Relaxed structures from a DFT study of Ag on Cd's site in CdS (P63mc)

They can include metastable forms and reference structures, such as a clean host or a free molecule. Learned potentials proposed many of the starting structures, and made any amorphous part.

A periodic cell (AgCd23S24, charge -1), relaxed in r2SCAN+rVV10:
48
Lattice="8.2872 0 -6.7361 -4.1436 7.1769 -6.7361 4.1436 7.1769 6.7361" pbc="T T T"
Cd 4.167 4.813 -10.105
Cd 6.195 8.408 -10.095
S 4.143 4.785 -7.563
S 2.063 8.374 -7.549
S 6.214 8.373 -7.548
Cd -2.083 6.035 -6.754
Ag 8.281 2.395 -6.698
Cd 2.065 5.973 -6.742
Cd 6.253 5.958 -6.744
Cd 4.14 9.573 -6.744
S 4.156 2.399 -4.205
S 8.299 2.411 -4.192
S -2.056 6.009 -4.208
S 2.09 5.987 -4.202
S 6.24 5.995 -4.194
S 0.008 9.579 -4.194
S 4.159 9.59 -4.196
S 8.31 9.593 -4.205
S 6.228 13.182 -4.194
Cd 6.259 1.235 -3.363
Cd 4.17 4.787 -3.371
Cd 8.316 4.766 -3.36
Cd 2.085 8.384 -3.376
Cd 6.242 8.389 -3.377
Cd 4.153 11.993 -3.374
Cd 2.084 1.227 -3.319
Cd 0.005 4.806 -3.336
Cd 10.378 8.382 -3.328
S 2.038 1.222 -0.82
S -0.007 4.758 -0.832
S 4.135 4.782 -0.828
S 8.278 4.796 -0.812
S 2.071 8.374 -0.836
S 6.201 8.384 -0.836
S 10.377 8.393 -0.825
S -0.01 11.974 -0.832
S 4.128 11.966 -0.834
Cd 4.098 2.366 -0.011
Cd 2.025 5.956 -0.024
Cd 6.199 5.99 -0.003
Cd 10.348 6.033 -0.01
Cd 8.314 9.544 -0.019
Cd 0.003 9.579 -0.011
Cd 4.132 9.576 0.011
S 2.078 6.001 2.525
S 6.218 6.009 2.538
S 4.154 9.59 2.537
Cd 4.147 4.799 3.362

A periodic cell (AgCd23S24, charge +1), relaxed in r2SCAN+rVV10:
48
Lattice="8.2872 0 -6.7361 -4.1436 7.1769 -6.7361 4.1436 7.1769 6.7361" pbc="T T T"
Cd 6.19 8.317 -10.048
S 4.124 4.811 -7.58
S 2.094 8.417 -7.618
S 6.196 8.345 -7.52
Cd 2.049 6.055 -6.755
Cd 4.189 9.647 -6.775
Cd 6.381 13.062 -6.755
Cd 6.207 5.962 -6.691
Cd 8.322 9.342 -6.62
Cd 0.363 9.812 -6.573
Cd 3.683 2.667 -6.467
Ag 8.371 3.046 -6.288
S -2.102 5.995 -4.271
S 2.122 5.985 -4.243
S 6.226 5.966 -4.169
S -0.009 9.484 -4.179
S 4.16 9.598 -4.225
S 6.262 13.145 -4.229
S 8.401 9.495 -4.086
S 4.059 2.32 -4.049
S 8.308 2.425 -3.985
Cd 0 4.853 -3.465
Cd 6.246 1.172 -3.437
Cd 4.159 4.78 -3.377
Cd 2.125 8.355 -3.375
Cd 6.233 8.383 -3.441
Cd -0.019 11.891 -3.358
Cd 8.321 11.921 -3.393
Cd 4.164 11.999 -3.43
Cd 8.306 4.831 -3.281
S -0.037 4.957 -0.976
S 11.364 8.157 -0.969
S 1.053 0.985 -0.946
S 2.11 8.318 -0.859
S 6.195 8.406 -0.889
S -0.009 11.659 -0.851
S 4.1 12.109 -0.893
S 4.138 4.834 -0.849
S 8.319 4.913 -0.755
Cd 4.087 9.676 -0.179
Cd 2.027 5.945 0.012
Cd 6.204 6.054 0.013
Cd 1.912 13.044 -0.049
S 4.179 9.684 2.345
S 2.093 5.949 2.535
S 6.176 5.942 2.531
Cd 2.275 8.346 3.288
Cd 6.031 8.322 3.338

A periodic cell (AgCd23S24, charge +1, atomic moments summing to 1.5 μB), relaxed in r2SCAN+rVV10:
48
Lattice="8.2872 0 -6.7361 -4.1436 7.1769 -6.7361 4.1436 7.1769 6.7361" pbc="T T T"
Cd 4.147 4.792 -10.111
Cd 6.198 8.374 -10.122
S 4.139 4.781 -7.57
S 2.055 8.384 -7.575
S 6.201 8.38 -7.581
Cd 4.186 2.382 -6.745
Ag 8.282 2.389 -6.734
Cd 2.065 5.977 -6.744
Cd 6.212 5.987 -6.74
Cd 4.138 9.58 -6.735
S 8.3 2.418 -4.252
S 4.149 2.388 -4.203
S -2.062 5.977 -4.204
S 2.059 5.975 -4.201
S 6.214 5.985 -4.202
S -0.005 9.564 -4.215
S 4.147 9.573 -4.202
S 8.297 9.57 -4.204
S 6.226 13.179 -4.212
Cd 2.075 1.185 -3.352
Cd 6.242 1.22 -3.376
Cd 4.143 4.788 -3.381
Cd 8.288 4.778 -3.37
Cd 2.071 8.372 -3.377
Cd 6.223 8.377 -3.374
Cd 4.149 11.972 -3.384
Cd -0.002 4.773 -3.338
S 2.007 1.187 -0.822
S -0.035 4.737 -0.804
S 4.117 4.776 -0.84
S 8.294 4.804 -0.833
S 2.073 8.354 -0.84
S 6.242 8.367 -0.836
S 10.429 8.4 -0.84
S 4.146 11.949 -0.847
S 0.003 11.95 -0.843
Cd 4.096 2.376 -0.015
Cd 2.033 5.961 -0.002
Cd 6.198 5.971 -0.012
Cd 10.384 5.998 -0.014
Cd 0.001 9.561 -0.008
Cd 4.155 9.558 -0.015
Cd 2.079 13.152 -0.014
S 2.072 5.986 2.536
S 6.214 5.978 2.522
S 4.16 9.572 2.518
Cd 4.145 4.778 3.355
Cd 2.092 8.382 3.36

A periodic cell (AgCd23S24, charge +3), relaxed in r2SCAN+rVV10:
48
Lattice="8.2872 0 -6.7361 -4.1436 7.1769 -6.7361 4.1436 7.1769 6.7361" pbc="T T T"
Cd 1.916 8.271 -10.036
S 4.086 4.793 -7.618
S 6.147 8.345 -7.632
S 2.085 8.367 -7.579
Cd 8.214 9.525 -6.828
Cd 2.02 5.997 -6.739
Cd 6.073 5.997 -6.699
Cd 0.052 9.542 -6.704
Cd 4.126 9.559 -6.741
Cd 3.713 2.6 -6.613
Cd 6.178 12.691 -6.602
S 7.437 2.128 -5.947
S -2.147 5.929 -4.256
S 8.216 9.565 -4.262
S 4.129 2.392 -4.198
S 2.078 5.998 -4.222
S 6.135 5.978 -4.214
S -0.019 9.531 -4.202
S 4.117 9.569 -4.231
S 6.184 13.135 -4.19
S 8.253 2.41 -4.127
Cd -0.019 4.842 -3.522
Cd 8.217 4.943 -3.385
Cd -1.992 8.247 -3.399
Cd 2.077 8.374 -3.359
Cd 6.161 8.366 -3.424
Cd 8.259 11.923 -3.389
Cd 4.099 4.786 -3.348
Cd 4.113 11.916 -3.346
S -0.098 4.982 -0.955
S 2.222 1.03 -0.894
S 8.215 4.771 -0.884
S 6.202 8.282 -0.892
S -0.041 11.924 -0.919
S 4.093 4.723 -0.839
S 2.062 8.382 -0.807
S 4.132 11.943 -0.832
Ag 0.802 2.858 -0.733
Cd 2.072 5.98 -0.065
Cd 4.171 9.555 -0.064
Cd 6.147 5.922 0.007
Cd 2.012 13.012 -0.013
S 2.055 5.923 2.487
S 6.208 5.912 2.509
S 4.213 9.582 2.527
Cd 2.071 8.383 2.676
Cd 4.138 4.748 3.294
Cd 6.237 8.266 3.293

A periodic cell (AgCd23S24, charge +3, atomic moments summing to 1.4 μB), relaxed in r2SCAN+rVV10:
48
Lattice="8.2872 0 -6.7361 -4.1436 7.1769 -6.7361 4.1436 7.1769 6.7361" pbc="T T T"
Cd 1.771 8.206 -9.929
S 4.119 4.791 -7.623
S 6.148 8.386 -7.626
S 2.048 8.339 -7.499
Cd 2.043 5.957 -6.719
Cd 6.121 6.014 -6.741
Cd 4.099 9.539 -6.742
Cd 0.009 9.564 -6.707
Cd 3.717 2.596 -6.631
Cd 6.154 12.646 -6.608
S 7.443 1.966 -5.81
S -2.155 5.959 -4.267
S 8.209 9.574 -4.275
S 4.114 2.401 -4.213
S 2.081 5.991 -4.211
S 6.141 5.964 -4.245
S -0.003 9.568 -4.202
S 4.118 9.573 -4.236
S 6.179 13.128 -4.202
S 8.155 2.34 -4
Cd -0.03 4.844 -3.516
Cd 8.254 5.032 -3.398
Cd -1.904 8.243 -3.365
Cd 2.079 8.368 -3.377
Cd 6.159 8.357 -3.447
Cd 8.263 11.932 -3.394
Cd 4.103 4.784 -3.342
Cd 4.11 11.913 -3.343
S -0.076 5.009 -0.978
S 2.237 1.042 -0.932
S 8.203 4.74 -0.92
S 6.219 8.275 -0.919
S -0.03 11.96 -0.908
S 4.127 4.74 -0.841
S 2.07 8.4 -0.827
S 4.149 11.94 -0.838
Ag 0.726 2.818 -0.678
Cd 2.084 5.983 -0.117
Cd -0.05 9.553 -0.105
Cd 4.188 9.551 -0.094
Cd 6.164 5.93 0.011
Cd 2.045 13.052 -0.03
S 2.086 5.93 2.447
S 6.224 5.932 2.506
S 4.198 9.6 2.484
Cd 2.066 8.395 2.635
Cd 4.158 4.777 3.309
Cd 6.204 8.296 3.284

A periodic cell (AgCd23S24, atomic moments summing to 0.7 μB), relaxed in r2SCAN+rVV10:
48
Lattice="8.2872 0 -6.7361 -4.1436 7.1769 -6.7361 4.1436 7.1769 6.7361" pbc="T T T"
Cd 4.164 4.81 -10.105
Cd 6.217 8.387 -10.095
S 4.14 4.789 -7.563
S 2.061 8.391 -7.561
S 6.213 8.375 -7.554
Cd 4.19 2.386 -6.75
Ag 8.272 2.385 -6.705
Cd -2.063 5.989 -6.748
Cd 2.065 5.984 -6.742
Cd 6.228 5.976 -6.736
Cd 4.147 9.584 -6.735
S 4.164 2.394 -4.204
S 8.331 2.422 -4.215
S -2.052 5.996 -4.205
S 2.078 5.984 -4.199
S 6.235 5.989 -4.192
S 0.013 9.576 -4.2
S 4.161 9.587 -4.195
S 8.308 9.591 -4.205
S 6.24 13.195 -4.203
Cd 6.267 1.24 -3.368
Cd 4.161 4.792 -3.379
Cd 8.309 4.779 -3.352
Cd 2.088 8.381 -3.374
Cd 6.241 8.386 -3.379
Cd 4.162 11.992 -3.382
Cd 2.089 1.206 -3.335
Cd 0.005 4.788 -3.341
S 10.421 8.41 -0.862
S 2.016 1.193 -0.816
S -0.036 4.733 -0.818
S 4.125 4.774 -0.835
S 8.303 4.815 -0.812
S 2.079 8.349 -0.835
S 6.244 8.371 -0.838
S 0.007 11.958 -0.839
S 4.148 11.952 -0.845
Cd 4.093 2.371 -0.003
Cd 2.026 5.943 -0.008
Cd 6.2 5.974 -0.009
Cd 10.393 6.023 -0.008
Cd 0.009 9.565 -0.008
Cd 4.158 9.558 -0.014
S 2.081 5.993 2.53
S 6.224 5.997 2.527
S 4.174 9.583 2.517
Cd 2.102 8.391 3.35
Cd 4.155 4.795 3.358

A periodic cell (AgCd23S24, charge +2, atomic moments summing to 0.7 μB), relaxed in r2SCAN+rVV10:
48
Lattice="8.2872 0 -6.7361 -4.1436 7.1769 -6.7361 4.1436 7.1769 6.7361" pbc="T T T"
Cd 4.17 4.757 -10.088
Cd 6.25 8.341 -10.018
S 4.152 4.809 -7.555
S 2.13 8.405 -7.641
S 6.217 8.329 -7.51
Cd 6.242 5.946 -6.691
Cd 2.077 6.057 -6.747
Cd 4.2 9.606 -6.737
Cd 6.311 12.94 -6.674
Cd 8.324 9.385 -6.65
Cd 0.456 9.837 -6.578
Cd 3.698 2.665 -6.454
S -2.107 6.018 -4.219
S 2.138 6.01 -4.236
S 6.252 5.962 -4.177
S 0.008 9.517 -4.194
S 4.163 9.611 -4.2
S 6.25 13.144 -4.188
S 8.344 9.539 -4.122
S 4.064 2.359 -4.024
S 8.337 2.381 -4.04
Cd 0.022 4.878 -3.5
Cd 6.231 1.179 -3.449
Cd 4.175 4.823 -3.358
Cd 2.125 8.374 -3.365
Cd 6.225 8.369 -3.428
Cd -0.033 11.917 -3.375
Cd 4.149 11.999 -3.385
Cd 8.301 4.802 -3.276
S 11.214 8.016 -1.091
S 0.019 4.918 -0.993
S 0.803 1.024 -0.912
S 6.212 8.409 -0.876
S -0.006 11.711 -0.862
S 4.093 12.15 -0.857
S 4.167 4.854 -0.831
S 8.274 4.862 -0.756
S 2.119 8.353 -0.849
Cd 4.118 9.701 -0.194
Cd 2.069 5.987 -0.005
Cd 1.908 13.014 0.042
Cd 6.212 6.079 0.074
Ag 0.273 3.062 0.445
S 4.156 9.705 2.344
S 2.065 5.94 2.518
S 6.175 6.001 2.606
Cd 2.197 8.373 3.136
Cd 6.029 8.394 3.318

A periodic cell (AgCd23S24, charge +2, atomic moments summing to 0.7 μB), relaxed in r2SCAN+rVV10:
48
Lattice="8.2872 0 -6.7361 -4.1436 7.1769 -6.7361 4.1436 7.1769 6.7361" pbc="T T T"
Cd 6.185 8.375 -10.074
S 2.138 8.408 -7.668
S 4.113 4.81 -7.554
S 6.177 8.36 -7.558
Cd 6.147 6.012 -6.668
Cd 2.051 6.074 -6.731
Cd 4.186 9.628 -6.73
Cd 6.308 12.92 -6.684
Cd 8.298 9.331 -6.643
Cd 0.454 9.822 -6.59
Cd 3.674 2.679 -6.426
S 8.348 2.448 -4.209
S -2.122 6.01 -4.196
S 2.114 6.019 -4.218
S 6.227 5.982 -4.16
S 0.009 9.492 -4.205
S 4.163 9.615 -4.197
S 6.252 13.168 -4.201
S 8.354 9.527 -4.113
S 4.093 2.361 -4.013
Cd 6.305 1.218 -3.484
Cd 0.002 4.916 -3.41
Cd 6.224 8.385 -3.402
Cd -0.014 11.884 -3.371
Cd 8.293 11.928 -3.352
Cd 4.163 12.008 -3.391
Cd 4.153 4.829 -3.35
Cd 8.293 4.803 -3.318
Cd 2.128 8.384 -3.34
S 11.322 7.992 -1.092
S 0.934 0.825 -0.957
S -0.047 5.011 -0.906
S 6.21 8.404 -0.855
S -0.028 11.656 -0.858
S 4.107 12.112 -0.861
S 4.136 4.843 -0.823
S 8.27 4.868 -0.791
S 2.125 8.344 -0.824
Cd 4.12 9.681 -0.145
Cd 2.055 5.98 0.048
Cd 6.202 6.055 0.047
Ag 0.243 2.91 0.143
Cd 1.921 12.879 0.08
S 4.197 9.741 2.395
S 2.091 5.956 2.565
S 6.18 5.969 2.577
Cd 2.232 8.395 3.134
Cd 6.071 8.364 3.284

A periodic cell (AgCd23S24, charge +2, atomic moments summing to 0.7 μB), relaxed in r2SCAN+rVV10:
48
Lattice="8.2872 0 -6.7361 -4.1436 7.1769 -6.7361 4.1436 7.1769 6.7361" pbc="T T T"
Cd 1.862 8.254 -9.925
S 6.139 8.4 -7.694
S 4.128 4.773 -7.609
S 2.119 8.383 -7.474
Cd 2.065 5.98 -6.727
Cd 6.118 6.046 -6.746
Cd 0.036 9.563 -6.692
Cd 4.17 9.63 -6.718
Cd 4.006 2.553 -6.554
Cd 6.226 12.888 -6.588
S 7.21 1.838 -6.103
S 8.053 2.296 -4.28
S -2.171 5.923 -4.252
S 8.196 9.566 -4.309
S 2.071 5.99 -4.208
S 6.12 5.985 -4.239
S -0.063 9.526 -4.175
S 4.114 9.553 -4.199
S 4.078 2.377 -4.102
S 6.136 13.118 -4.137
Cd 8.181 4.814 -3.492
Cd -0.038 4.853 -3.484
Cd -2.139 8.295 -3.493
Cd 2.042 8.365 -3.355
Cd 6.174 8.357 -3.391
Cd 8.237 11.91 -3.385
Cd 4.094 4.788 -3.329
Cd 4.069 11.897 -3.307
S -0.064 5.033 -0.953
S 2.251 1.036 -0.874
S 8.311 4.82 -0.948
S 6.363 8.331 -0.858
S -0.041 11.969 -0.924
S 4.151 4.759 -0.816
S 2.126 8.424 -0.796
S 4.16 11.933 -0.798
Ag 0.73 2.826 -0.724
Cd -0.058 9.545 -0.155
Cd 2.091 5.991 -0.088
Cd 6.233 5.942 -0.026
Cd 4.278 9.541 -0.047
Cd 2.029 13.036 -0.012
S 2.02 5.918 2.479
S 6.197 5.907 2.487
S 4.185 9.583 2.538
Cd 2.048 8.38 2.669
Cd 4.114 4.757 3.28
Cd 6.179 8.249 3.351

A periodic cell (AgCd47S48, charge -1), relaxed in r2SCAN+rVV10:
96
Lattice="0 0 13.4722 12.4308 7.1769 0 0 14.3539 0" pbc="T T T"
Ag 12.419 9.564 0.033
Cd 8.282 16.74 0
S 2.076 5.99 2.531
S 6.217 5.98 2.536
S 10.355 5.986 2.536
S 0.002 9.58 2.538
S 4.148 9.574 2.54
S 8.287 9.562 2.531
S 2.08 13.16 2.533
S 6.227 13.153 2.538
S 10.368 13.163 2.537
S 4.153 16.739 2.538
S 8.293 16.746 2.541
S 0.008 2.397 2.551
Cd 4.139 4.779 3.349
Cd 2.046 1.215 3.362
Cd 0.012 4.755 3.361
Cd 8.297 4.79 3.356
Cd 2.073 8.371 3.352
Cd 6.224 8.377 3.355
Cd 10.395 8.398 3.358
Cd 0.002 11.98 3.352
Cd 4.141 11.971 3.355
Cd 8.305 11.952 3.35
Cd 6.216 15.549 3.356
Cd 10.366 15.543 3.355
S 0.005 4.799 5.912
S 4.149 4.789 5.894
S 2.075 8.378 5.896
S 6.215 8.377 5.899
S 10.354 8.372 5.909
S 0.004 11.961 5.897
S 4.144 11.964 5.899
S 8.286 11.963 5.895
S 2.084 15.548 5.912
S 6.221 15.55 5.899
S 10.361 15.554 5.898
S 8.289 19.138 5.899
Cd 0.004 2.396 6.732
Cd 4.148 2.396 6.735
Cd 2.078 5.985 6.736
Cd 6.219 5.983 6.731
Cd 10.363 5.984 6.732
Cd 0.002 9.572 6.733
Cd 4.145 9.573 6.732
Cd 8.291 9.571 6.736
Cd 2.072 13.162 6.739
Cd 6.217 13.157 6.733
Cd 10.36 13.159 6.732
Cd 8.29 16.747 6.734
S 0.003 2.397 9.257
S 2.076 5.987 9.267
S 6.215 5.981 9.269
S 10.36 5.98 9.262
S 0.002 9.578 9.272
S 4.146 9.575 9.27
S 8.289 9.568 9.265
S 2.074 13.162 9.268
S 6.222 13.154 9.271
S 10.355 13.163 9.262
S 4.152 16.748 9.265
S 8.29 16.747 9.273
Cd 2.07 1.21 10.145
Cd -0.001 4.784 10.139
Cd 4.141 4.784 10.117
Cd 8.293 4.79 10.112
Cd 2.073 8.374 10.112
Cd 6.222 8.377 10.109
Cd 10.374 8.377 10.143
Cd 0.002 11.973 10.117
Cd 4.14 11.969 10.113
Cd 8.296 11.955 10.118
Cd 6.216 15.549 10.113
Cd 10.364 15.548 10.114
S 2.049 1.202 12.642
S 2.07 8.374 12.645
S 6.196 8.37 12.644
S 10.363 8.375 12.639
S 12.423 11.943 12.636
S 4.136 11.951 12.647
S 6.218 15.545 12.647
S 10.347 15.548 12.648
S 8.278 19.125 12.647
S 4.14 4.778 12.65
S 8.277 11.958 12.653
S 12.422 19.129 12.652
Cd 2.024 5.952 13.448
Cd 6.204 5.973 13.464
Cd 10.348 6.022 13.456
Cd 8.313 9.538 13.45
Cd 4.134 9.567 13.47
Cd 6.212 13.149 13.467
Cd 10.391 13.128 13.457
Cd 2.062 13.199 13.452
Cd 4.1 16.713 13.457
Cd 12.424 16.743 13.466

A periodic cell (AgCd47S48, atomic moments summing to 0.7 μB), relaxed in r2SCAN+rVV10:
96
Lattice="0 0 13.4722 12.4308 7.1769 0 0 14.3539 0" pbc="T T T"
Cd 2.089 5.994 0.003
Cd 6.234 5.997 -0.001
Cd 10.319 5.987 -0.001
Cd 8.315 9.527 0.003
Cd 4.124 9.609 0.004
Cd 6.221 13.133 0.004
Cd 10.405 13.073 0
Cd 8.285 16.695 0.002
Cd 12.41 16.747 0.003
S 4.138 2.389 2.532
S 2.073 5.987 2.541
S 6.219 5.984 2.538
S 10.351 5.977 2.539
S 0.004 9.575 2.539
S 4.142 9.588 2.541
S 8.287 9.562 2.54
S 12.409 9.576 2.511
S 10.381 13.143 2.532
S 2.069 13.191 2.527
S 6.229 13.154 2.539
S 8.294 16.732 2.539
Cd 2.036 1.237 3.363
Cd 0.018 4.753 3.37
Cd 4.143 4.782 3.362
Cd 2.076 8.38 3.374
Cd 6.215 8.377 3.371
Cd 10.379 8.379 3.361
Cd 0.006 11.977 3.355
Cd 4.139 11.983 3.366
Cd 8.305 11.953 3.362
Cd 6.214 15.549 3.37
Cd 10.371 15.537 3.367
Cd 8.287 19.131 3.37
S 2.069 1.199 5.905
S 0 4.791 5.91
S 4.144 4.787 5.9
S 2.071 8.379 5.912
S 6.211 8.378 5.91
S 10.344 8.365 5.902
S 0.001 11.96 5.897
S 4.137 11.968 5.906
S 8.287 11.964 5.905
S 6.213 15.549 5.909
S 10.357 15.542 5.908
S 8.283 19.132 5.909
Cd 4.141 2.397 6.733
Cd 2.074 5.983 6.735
Cd 6.216 5.984 6.735
Cd 4.143 9.576 6.742
Cd 8.287 9.572 6.738
Cd 12.416 9.567 6.707
Cd 2.063 13.162 6.74
Cd 6.213 13.156 6.738
Cd 10.358 13.152 6.747
Cd 8.287 16.743 6.742
Cd 12.425 16.747 6.738
Cd 10.359 20.331 6.73
S 12.402 9.559 9.246
S 4.146 2.393 9.272
S 2.077 5.98 9.273
S 6.226 5.986 9.275
S 0.001 9.569 9.28
S 4.146 9.579 9.284
S 8.294 9.566 9.276
S 10.373 13.143 9.289
S 2.068 13.163 9.281
S 6.225 13.152 9.28
S 8.295 16.733 9.283
S 10.361 20.33 9.268
Cd 2.048 1.215 10.074
Cd 0.015 4.757 10.106
Cd 4.151 4.787 10.101
Cd 2.075 8.371 10.105
Cd 6.223 8.379 10.109
Cd 10.35 8.357 10.147
Cd 4.144 11.97 10.113
Cd 8.294 11.953 10.112
Cd 6.214 15.547 10.106
Cd 10.368 15.539 10.114
Cd 8.295 19.136 10.104
Cd 12.427 19.14 10.111
S 2.034 1.267 12.606
S 0.068 4.731 12.636
S 4.163 4.8 12.64
S 2.064 8.389 12.645
S 6.196 8.398 12.649
S 6.192 15.529 12.646
S 8.276 19.091 12.643
S 12.407 19.143 12.649
S 10.382 8.359 12.656
S 8.298 11.933 12.652
S 4.1 12.013 12.653
S 10.368 15.486 12.654
Ag 0.02 2.398 13.46
Cd 4.125 2.407 13.465
Cd 2.012 13.228 13.466

A periodic cell (AgCd23S24, charge +2, net moment 1 μB), relaxed in HSE06:
48
Lattice="8.2872 0 -6.7361 -4.1436 7.1769 -6.7361 4.1436 7.1769 6.7361" pbc="T T T"
Cd 6.249 8.341 -10.015
S 4.151 4.803 -7.55
S 2.133 8.405 -7.628
S 6.222 8.337 -7.508
Cd 6.242 5.951 -6.696
Cd 2.078 6.054 -6.749
Cd 8.324 9.407 -6.659
Cd 4.202 9.605 -6.732
Cd 6.306 12.929 -6.668
Cd 0.471 9.84 -6.571
Cd 3.691 2.663 -6.46
Ag 8.555 3.056 -6.29
S -2.103 6.009 -4.213
S 2.136 6.009 -4.239
S 6.248 5.962 -4.18
S 0.01 9.521 -4.194
S 4.164 9.609 -4.194
S 6.249 13.143 -4.185
S 8.343 9.536 -4.132
S 4.067 2.365 -4.04
S 8.338 2.397 -4.025
Cd 0.027 4.871 -3.496
Cd 6.233 1.178 -3.439
Cd 4.173 4.825 -3.354
Cd 2.121 8.373 -3.369
Cd 6.226 8.367 -3.422
Cd -0.032 11.916 -3.378
Cd 4.142 12.001 -3.392
Cd 8.299 4.818 -3.264
Cd 8.313 11.929 -3.35
S 11.206 7.997 -1.105
S 0.031 4.929 -0.981
S 0.785 1.008 -0.934
S 2.117 8.369 -0.853
S 6.21 8.408 -0.868
S -0.009 11.74 -0.866
S 4.096 12.134 -0.861
S 4.173 4.848 -0.825
S 8.274 4.859 -0.747
Cd 4.122 9.693 -0.184
Cd 2.081 6.003 -0.006
Cd 6.21 6.079 0.073
Cd 1.917 12.989 0.053
S 4.147 9.699 2.351
S 2.07 5.942 2.52
S 6.168 6.004 2.601
Cd 2.192 8.371 3.121
Cd 6.03 8.399 3.28

A periodic cell (AgCd23S24, charge +1, net moment 2 μB), relaxed in HSE06:
48
Lattice="8.2872 0 -6.7361 -4.1436 7.1769 -6.7361 4.1436 7.1769 6.7361" pbc="T T T"
S 4.136 4.783 -7.575
S 2.063 8.383 -7.576
S 6.195 8.389 -7.599
Cd 4.162 2.399 -6.733
Cd 2.062 5.975 -6.74
Cd 6.184 6.003 -6.733
Cd 4.134 9.583 -6.718
Cd 6.24 13.145 -6.743
S 4.143 2.394 -4.198
S 8.277 2.433 -4.247
S -2.06 5.974 -4.192
S 2.054 5.978 -4.195
S 6.208 5.992 -4.203
S 0.002 9.564 -4.218
S 4.148 9.574 -4.195
S 8.3 9.565 -4.199
S 6.225 13.174 -4.213
Cd 6.21 1.204 -3.373
Cd 4.139 4.794 -3.382
Cd 8.283 4.816 -3.366
Cd -2.069 8.374 -3.401
Cd 2.077 8.373 -3.376
Cd 6.22 8.382 -3.372
Cd 0.009 11.954 -3.383
Cd 4.148 11.972 -3.384
Cd 8.286 11.964 -3.378
Cd 0.003 4.761 -3.35
S 2.021 1.163 -0.836
S -0.037 4.76 -0.782
S 4.123 4.771 -0.844
S 8.288 4.8 -0.836
S 2.071 8.354 -0.838
S 6.248 8.361 -0.838
S 10.417 8.39 -0.832
S 0.006 11.946 -0.843
S 4.152 11.948 -0.849
Ag 0.013 2.39 -0.005
Cd 4.107 2.382 -0.015
Cd 2.063 5.973 0.007
Cd 6.194 5.971 -0.008
Cd 0.003 9.56 -0.007
Cd 4.16 9.556 -0.024
Cd 2.086 13.126 -0.008
S 2.077 5.987 2.542
S 6.216 5.974 2.523
S 4.163 9.569 2.514
Cd 2.1 8.385 3.339
Cd 6.22 8.355 3.359

A periodic cell (AgCd23S24, charge -1), relaxed in HSE06:
48
Lattice="8.2872 0 -6.7361 -4.1436 7.1769 -6.7361 4.1436 7.1769 6.7361" pbc="T T T"
Cd 4.164 4.81 -10.105
Cd 6.201 8.401 -10.095
S 4.14 4.789 -7.565
S 2.067 8.374 -7.549
S 6.214 8.377 -7.546
Cd -2.079 6.025 -6.754
Ag 8.279 2.395 -6.698
Cd 2.067 5.976 -6.742
Cd 6.245 5.963 -6.743
Cd 4.139 9.574 -6.742
S 4.153 2.402 -4.205
S 8.299 2.411 -4.153
S -2.056 6.002 -4.207
S 2.09 5.99 -4.204
S 6.232 6 -4.192
S 0.013 9.582 -4.191
S 4.156 9.589 -4.196
S 8.304 9.592 -4.204
S 6.224 13.176 -4.191
Cd 6.25 1.231 -3.362
Cd 4.166 4.789 -3.371
Cd 8.31 4.776 -3.359
Cd 2.084 8.383 -3.374
Cd 6.237 8.391 -3.375
Cd 4.151 11.987 -3.372
Cd 2.083 1.222 -3.332
Cd 0.007 4.804 -3.339
Cd 10.376 8.386 -3.334
S 2.072 1.203 -0.835
S -0.006 4.796 -0.84
S 4.14 4.787 -0.829
S 8.28 4.794 -0.81
S 2.073 8.379 -0.836
S 6.203 8.383 -0.838
S 10.343 8.374 -0.836
S -0.008 11.967 -0.83
S 4.135 11.962 -0.834
Cd 4.108 2.374 -0.008
Cd 2.033 5.965 -0.021
Cd 6.203 5.991 -0.005
Cd 10.352 6.025 -0.007
Cd 0.002 9.577 -0.008
Cd 4.136 9.575 0.006
Cd 8.308 9.551 -0.017
S 2.08 6.003 2.528
S 6.22 6.002 2.534
S 4.153 9.589 2.527
Cd 4.146 4.802 3.364

A periodic cell (AgCd23S24, net moment 1 μB), relaxed in HSE06:
48
Lattice="8.2872 0 -6.7361 -4.1436 7.1769 -6.7361 4.1436 7.1769 6.7361" pbc="T T T"
Cd 4.162 4.812 -10.104
Cd 2.122 8.414 -10.085
Cd 6.206 8.39 -10.082
S 4.125 4.8 -7.563
S 2.034 8.401 -7.544
S 6.195 8.395 -7.541
Cd 4.197 2.414 -6.729
Ag 8.286 2.387 -6.717
Cd 2.051 5.993 -6.73
Cd 6.19 6.004 -6.718
Cd 4.122 9.607 -6.729
S 4.166 2.393 -4.193
S 8.318 2.432 -4.187
S -2.057 6.001 -4.199
S 2.072 5.991 -4.192
S 6.216 6 -4.179
S 0 9.572 -4.195
S 4.155 9.591 -4.189
S 8.313 9.591 -4.192
S 6.236 13.197 -4.197
Cd 2.082 1.207 -3.36
Cd 4.147 4.792 -3.369
Cd 2.081 8.386 -3.37
Cd 6.236 8.396 -3.373
Cd 4.16 11.995 -3.386
Cd 0 4.801 -3.338
Cd 8.292 4.797 -3.348
S 10.446 8.42 -0.869
S 1.993 1.154 -0.833
S -0.079 4.755 -0.816
S 4.108 4.773 -0.825
S 8.304 4.838 -0.804
S 2.08 8.342 -0.827
S 6.271 8.376 -0.832
S 0 11.942 -0.839
S 4.145 11.954 -0.849
Cd 4.061 2.373 0.005
Cd 2.007 5.939 0.001
Cd 6.183 5.977 -0.005
Cd 10.405 6.016 0.004
Cd 0.009 9.553 0.003
Cd 4.168 9.554 -0.036
Cd 2.074 13.13 0.001
S 2.074 6.002 2.543
S 6.216 5.993 2.529
S 4.185 9.603 2.499
Cd 2.127 8.408 3.32
Cd 4.147 4.791 3.356
